Relaxed structures: WSSe

In WSSe, one Se atom in 16 (site 2 of 2) was replaced by Br or Bi. All runs used one cell of 48 atoms, in which the atoms and the lattice relaxed.

Br substituting for Se (site 2 of 2) in WSSe (P-6m2), 1 in 16, relaxed in PBE+D3(BJ):
{"group": "P3m1", "cell": {"a": 6.419, "c": 24.91}, "sites": [["Br", "1a", 0, 0, 0.3054], ["S", "1a", 0, 0, 0.8156], ["S", "1a", 0, 0, 0.9406], ["S", "1b", "1/3", "2/3", 0.1908], ["S", "1b", "1/3", "2/3", 0.5654], ["S", "3d", 0, 0.5, 0.9406], ["S", "3d", 0, 0.5, 0.8156], ["S", "3d", 0.3333, 0.1666, 0.5655], ["S", "3d", 0.3335, 0.1667, 0.1906], ["Se", "1a", 0, 0, 0.4473], ["Se", "1b", "1/3", "2/3", 0.0594], ["Se", "1b", "1/3", "2/3", 0.6966], ["Se", "3d", 0.0008, 0.5004, 0.3093], ["Se", "3d", 0.3333, 0.1666, 0.0595], ["Se", "3d", 0.3333, 0.1666, 0.6966], ["Se", "3d", 0.501, 0.0019, 0.4474], ["W", "1a", 0, 0, 0.1287], ["W", "1a", 0, 0, 0.6274], ["W", "1b", "1/3", "2/3", 0.3784], ["W", "1b", "1/3", "2/3", 0.8781], ["W", "3d", 0.0001, 0.5001, 0.6274], ["W", "3d", 0.0005, 0.5003, 0.1287], ["W", "3d", 0.3333, 0.1666, 0.8781], ["W", "3d", 0.3343, 0.1671, 0.3785]]}

Bi substituting for Se (site 2 of 2) in WSSe (P-6m2), 1 in 16, spin-polarized, relaxed in PBE+D3(BJ):
{"group": "P3m1", "cell": {"a": 6.429, "c": 25.222}, "sites": [["Bi", "1a", 0, 0, 0.2953], ["S", "1a", 0, 0, 0.8154], ["S", "1a", 0, 0, 0.9386], ["S", "1b", "1/3", "2/3", 0.1864], ["S", "1b", "1/3", "2/3", 0.5681], ["S", "3d", 0, 0.5, 0.8154], ["S", "3d", 0.3334, 0.1667, 0.5681], ["S", "3d", 0.335, 0.1675, 0.186], ["S", "3d", 0.5, 0, 0.9386], ["Se", "1a", 0, 0, 0.4511], ["Se", "1b", "1/3", "2/3", 0.0566], ["Se", "1b", "1/3", "2/3", 0.6974], ["Se", "3d", 0.001, 0.5005, 0.3149], ["Se", "3d", 0.333, 0.1665, 0.0568], ["Se", "3d", 0.3333, 0.1667, 0.6974], ["Se", "3d", 0.5004, 0.0007, 0.4502], ["W", "1a", 0, 0, 0.125], ["W", "1a", 0, 0, 0.6293], ["W", "1b", "1/3", "2/3", 0.3823], ["W", "1b", "1/3", "2/3", 0.877], ["W", "3d", 0, 0.5, 0.6293], ["W", "3d", 0.0004, 0.5002, 0.1248], ["W", "3d", 0.328, 0.164, 0.3831], ["W", "3d", 0.3333, 0.1667, 0.877]]}
